Relaxed structures: CO

A uniaxial stress strained CO along [001]. Positive strain is tensile. The atoms and the rest of the lattice relaxed, so that the only stress is the imposed one.

CO (P213), relaxed in LDA (GPAW):
{"group": "P2_13", "cell": {"a": 5.141}, "sites": [["C", "4a", 0.2123, 0.7123, 0.7877], ["O", "4a", 0.1608, 0.1608, 0.1608]]}

CO (P213), relaxed in r2SCAN+D4 (VASP):
{"group": "P2_13", "cell": {"a": 5.444}, "sites": [["C", "4a", 0.2116, 0.7116, 0.7884], ["O", "4a", 0.1681, 0.1681, 0.1681]]}

CO (P213), -1.2% uniaxial strain along [001], relaxed in r2SCAN+D3(BJ) (VASP) (doubtful: two programs disagree under rev-vdW-DF2):
{"group": "P2_12_12_1", "cell": {"a": 5.351, "b": 5.431, "c": 5.467}, "sites": [["C", "4a", 0.0348, 0.5413, 0.9631], ["O", "4a", 0.0786, 0.9113, 0.4181]]}

CO (P213), -1.2% uniaxial strain along [001], relaxed in rev-vdW-DF2 (Quantum ESPRESSO) (doubtful: two programs disagree under rev-vdW-DF2):
{"group": "P2_12_12_1", "cell": {"a": 5.485, "b": 5.522, "c": 5.653}, "sites": [["C", "4a", 0.0309, 0.5443, 0.9651], ["O", "4a", 0.0755, 0.9106, 0.4228]]}

CO (P213), -2.4% uniaxial strain along [001], relaxed in HSE06+D3 (VASP) (doubtful: two programs disagree under rev-vdW-DF2):
{"group": "P2_12_12_1", "cell": {"a": 5.47, "b": 5.578, "c": 5.813}, "sites": [["C", "4a", 0.2177, 0.7207, 0.7921], ["O", "4a", 0.1715, 0.1757, 0.1613]]}

CO (P213), -2.4% uniaxial strain along [001], relaxed in rev-vdW-DF2 (VASP) (doubtful: two programs disagree under rev-vdW-DF2):
{"group": "P2_12_12_1", "cell": {"a": 5.39, "b": 5.575, "c": 5.577}, "sites": [["C", "4a", 0.213, 0.7154, 0.7901], ["O", "4a", 0.1675, 0.1697, 0.1661]]}

CO (P213), -2.4% uniaxial strain along [001], relaxed in r2SCAN+D4 (VASP):
{"group": "P2_12_12_1", "cell": {"a": 5.311, "b": 5.478, "c": 5.519}, "sites": [["C", "4a", 0.2128, 0.7163, 0.7913], ["O", "4a", 0.1674, 0.1707, 0.1632]]}

CO (P213), -3.6% uniaxial strain along [001], relaxed in HSE06+D3 (VASP) (doubtful: two programs disagree under rev-vdW-DF2):
{"group": "P2_12_12_1", "cell": {"a": 5.403, "b": 5.637, "c": 5.778}, "sites": [["C", "4a", 0.2144, 0.7241, 0.7896], ["O", "4a", 0.1642, 0.173, 0.1657]]}

CO (P213), -3.6% uniaxial strain along [001], relaxed in rev-vdW-DF2 (VASP) (doubtful: two programs disagree under rev-vdW-DF2):
{"group": "P2_12_12_1", "cell": {"a": 5.324, "b": 5.592, "c": 5.618}, "sites": [["C", "4a", 0.0353, 0.5415, 0.9664], ["O", "4a", 0.0821, 0.9145, 0.4198]]}

CO (P213), -3.6% uniaxial strain along [001], other dimensions held, relaxed in HSE06+D3 (VASP):
{"group": "P2_12_12_1", "cell": {"a": 5.403, "b": 5.604, "c": 5.604}, "sites": [["C", "4a", 0.2292, 0.709, 0.7952], ["O", "4a", 0.1927, 0.1638, 0.1577]]}

CO (P213), -3.6% uniaxial strain along [001], other dimensions held, relaxed in rev-vdW-DF2 (VASP):
{"group": "P2_12_12_1", "cell": {"a": 5.324, "b": 5.523, "c": 5.523}, "sites": [["C", "4a", 0.2134, 0.7151, 0.7913], ["O", "4a", 0.1676, 0.1693, 0.1639]]}

CO (P213), -3.6% uniaxial strain along [001], other dimensions held, relaxed in r2SCAN+D3(BJ) (VASP):
{"group": "P2_12_12_1", "cell": {"a": 5.221, "b": 5.416, "c": 5.416}, "sites": [["C", "4a", 0.2172, 0.7129, 0.795], ["O", "4a", 0.1734, 0.1684, 0.1581]]}

CO (P213), -3.6% uniaxial strain along [001], other dimensions held, relaxed in r2SCAN+D4 (VASP):
{"group": "P2_12_12_1", "cell": {"a": 5.246, "b": 5.442, "c": 5.442}, "sites": [["C", "4a", 0.2196, 0.7068, 0.789], ["O", "4a", 0.1804, 0.1581, 0.1629]]}
